Magnetic moments of Tb3Fe6In2 (Im-3m)

The starting structure is that of Er3Ni6Ga2 (Im-3m), with Er replaced by Tb, Ni replaced by Fe, and Ga replaced by In.

VASP relaxed the atoms and the lattice in PBE, with PBE PAW potentials (Fe_pv, In_d, Tb_3), a 520 eV cutoff, Gaussian smearing of 0.1 eV and 4×4×4 k-points along the computed cell's own vectors. The spins are collinear and spin–orbit coupling is left out, so no moment has an orbital part. An atom's moment is the part within a sphere round it, so the atoms' moments needn't add up to the cell's. In a test, such moments on V to Ni lay typically 0.2 to 0.4 μB from measured ordered moments. In a test, a search of spin orders like the one below ended with antiparallel spins for three in four known antiferromagnets, and with parallel ones for seven in eight ferromagnets.

Computing times, on virtual CPUs of a shared Intel Xeon server
Method | k-points | Work | Runs | Total CPU time
PBE (VASP) | 4×4×4 | 1 cell of 22 atoms, relaxed | 4 | 6.5 h
A total includes any relaxation, mostly from another method's geometry, and further runs for band edges, spin states, other properties or references, whose cells and meshes can differ.

A machine-learned potential finds that the relaxed structure, once disturbed, distorts and gains about 7 meV per atom or more. The 4f electrons of Tb are frozen in the core, as in Tb³⁺, so no computed moment includes theirs. By Hund's rules the free ion has 9 μB, from spin and orbit together, and a crystal's field can lower that. The PBE formation energy is against the pure elements, each relaxed by the same method, and has no fitted corrections. In a test on known compounds, such values lay typically 0.05 eV per atom from measured enthalpies, and over 0.18 in one case of ten. It doesn't show whether the crystal is stable against other compounds.

The crystal is cubic (Im-3m). Its 22-atom cell in JSON:
{"lattice_angstrom": [[-4.6302, 4.6302, 4.6302], [4.6302, -4.6302, 4.6302], [4.6302, 4.6302, -4.6302]], "species": ["Fe", "Fe", "Fe", "Fe", "Fe", "Fe", "Fe", "Fe", "Fe", "Fe", "Fe", "Fe", "In", "In", "In", "In", "Tb", "Tb", "Tb", "Tb", "Tb", "Tb"], "fractional": [[0.3463, 0.3463, 0.6926], [0.6537, 0.0, 0.3463], [0.0, 0.6537, 0.3463], [0.6537, 0.3463, 0.0], [0.3463, 0.6926, 0.3463], [0.0, 0.3463, 0.6537], [0.3463, 0.6537, 0.0], [0.3463, 0.0, 0.6537], [0.6926, 0.3463, 0.3463], [0.6537, 0.6537, 0.3074], [0.6537, 0.3074, 0.6537], [0.3074, 0.6537, 0.6537], [0.0, 0.0, 0.5], [0.0, 0.5, 0.0], [0.5, 0.0, 0.0], [0.5, 0.5, 0.5], [0.7184, 0.7184, 0.0], [0.2816, 0.0, 0.2816], [0.0, 0.2816, 0.2816], [0.2816, 0.2816, 0.0], [0.7184, 0.0, 0.7184], [0.0, 0.7184, 0.7184]]}

Spin moments in μB, without the 4f electrons of Tb, in the same order of atoms:
PBE: 2.19 2.19 2.19 2.19 2.19 2.19 2.19 2.19 2.19 2.19 2.19 2.19 −0.11 −0.11 −0.11 −0.11 −0.26 −0.26 −0.26 −0.26 −0.26 −0.26

Property | Method and value
Net spin moment of the 22-atom cell, without the 4f electrons of Tb | PBE gives 23.39 μB
Formation energy | PBE gives −0.009 eV/atom
Volume | PBE gives 18.05 Å³ per atom

In PBE the state given has parallel spins, and no gap or one of under 0.1 eV. Its spins started with sizes of 3 μB on Fe. The crystal was first relaxed from a start with parallel spins, and two other patterns of signs were then tried at that geometry. The first state is the one given. The nearest other had antiparallel spins that don't cancel, with a net moment of 20.50 μB for this cell, and lay 42 meV per atom of Fe above it. An order that wasn't tried may lie lower. The relaxation kept the symmetry of the atoms and their starting spins. Any distortions of under 0.02 Å were then averaged out.